Relaxed structures: TaW2MoSi8

One point defect at a time was put into TaW2MoSi8: Si vacancy (next to 1 Mo, 5 Si, 2 Ta and 2 W); B interstitial. The perfect cell has 24 atoms. Its lattice was held, and the atoms relaxed.

A neutral Si vacancy (next to 1 Mo, 5 Si, 2 Ta and 2 W) in TaW2MoSi8 (P2/m), 24-atom cell, relaxed in r2SCAN (VASP):
23
Lattice="0.0001 -4.5569 -4.5594 -0.0001 4.5569 -4.5594 7.8956 4.5635 0" pbc="T T T"
Si 1.327 0.005 -6.839
Ta 3.964 0.039 -6.839
Si 2.585 2.291 -6.839
Ta 3.951 4.559 -6.839
Si 6.655 4.591 -6.839
Si 0.642 -3.415 -4.56
Si 4.599 -1.163 -4.563
W 1.972 -1.124 -4.569
Si 0.642 1.142 -4.559
Si 3.318 1.166 -4.587
Si 4.599 3.394 -4.555
Si 7.198 3.373 -4.603
W 5.912 5.657 -4.632
W 5.912 1.1 -4.487
W 1.972 3.433 -4.55
Si 3.318 5.723 -4.532
Si 7.198 7.93 -4.516
Mo 0 -2.265 -2.28
Si 1.29 -0.014 -2.28
Si 2.609 2.25 -2.28
Mo 0.066 2.277 -2.28
Si 5.277 2.307 -2.28
Si 6.563 4.655 -2.28

A neutral Si vacancy (next to 1 Mo, 5 Si, 2 Ta and 2 W) in TaW2MoSi8 (P2/m), 24-atom cell, relaxed in PBE (VASP):
23
Lattice="0.006 -4.5888 -4.5816 -0.006 4.5888 -4.5816 7.9339 4.5853 0" pbc="T T T"
Si 1.329 0.009 -6.872
Ta 3.986 0.031 -6.872
Si 2.621 2.308 -6.872
Si 6.664 4.59 -6.872
W 5.94 5.69 -4.652
Si 0.652 -3.44 -4.582
Si 4.632 -1.186 -4.556
W 1.982 -1.133 -4.592
Si 0.646 1.148 -4.581
Si 3.333 1.168 -4.61
Si 4.626 3.403 -4.607
Si 7.237 3.389 -4.619
W 1.977 3.455 -4.571
Si 3.327 5.757 -4.553
W 5.946 1.101 -4.511
Si 7.231 7.978 -4.544
Si 1.29 -0.017 -2.291
Ta 3.964 0.012 -2.291
Mo 0.063 2.295 -2.291
Si 2.623 2.269 -2.291
Si 5.309 2.324 -2.291
Mo 7.935 2.301 -2.291
Si 6.592 4.685 -2.291

A neutral B interstitial in TaW2MoSi8 (P2/m), 24-atom cell, relaxed in r2SCAN (VASP):
{"group": "C2", "cell": {"a": 9.114, "b": 9.119, "c": 9.113, "beta": 119.96}, "sites": [["B", "2b", 0, 0.1254, 0.5], ["Mo", "4c", 0.2488, 0.7505, 0.9967], ["Si", "4c", 0.0786, 0.7529, 0.1645], ["Si", "4c", 0.0806, 0.7472, 0.6648], ["Si", "4c", 0.0808, 0.249, 0.1645], ["Si", "4c", 0.1014, 0.2687, 0.6932], ["Si", "4c", 0.1634, 0.0017, 0.0777], ["Si", "4c", 0.1665, 0.5022, 0.0799], ["Si", "4c", 0.1679, 0.5006, 0.5835], ["Si", "4c", 0.1893, 0.9794, 0.5999], ["Ta", "4c", 0.2447, 0.2455, 0.5013], ["W", "4c", 0.0021, 0.0004, 0.75], ["W", "4c", 0.003, 0.5021, 0.7549]]}

A neutral B interstitial in TaW2MoSi8 (P2/m), 24-atom cell, relaxed in PBE (VASP):
{"group": "C2", "cell": {"a": 9.178, "b": 9.163, "c": 9.164, "beta": 119.95}, "sites": [["B", "2b", 0, 0.3744, 0.5], ["Mo", "4c", 0.2479, 0.7495, 0.9967], ["Si", "4c", 0.0831, 0.7511, 0.1641], ["Si", "4c", 0.084, 0.7529, 0.6648], ["Si", "4c", 0.0841, 0.9993, 0.4165], ["Si", "4c", 0.0853, 0.2472, 0.1641], ["Si", "4c", 0.0854, 0.9982, 0.9221], ["Si", "4c", 0.0864, 0.4978, 0.9201], ["Si", "4c", 0.0885, 0.5206, 0.3998], ["Si", "4c", 0.0913, 0.2313, 0.693], ["Ta", "4c", 0.2433, 0.2545, 0.4986], ["W", "4c", 0.2479, 0.4978, 0.2453], ["W", "4c", 0.248, 0.4997, 0.7499]]}
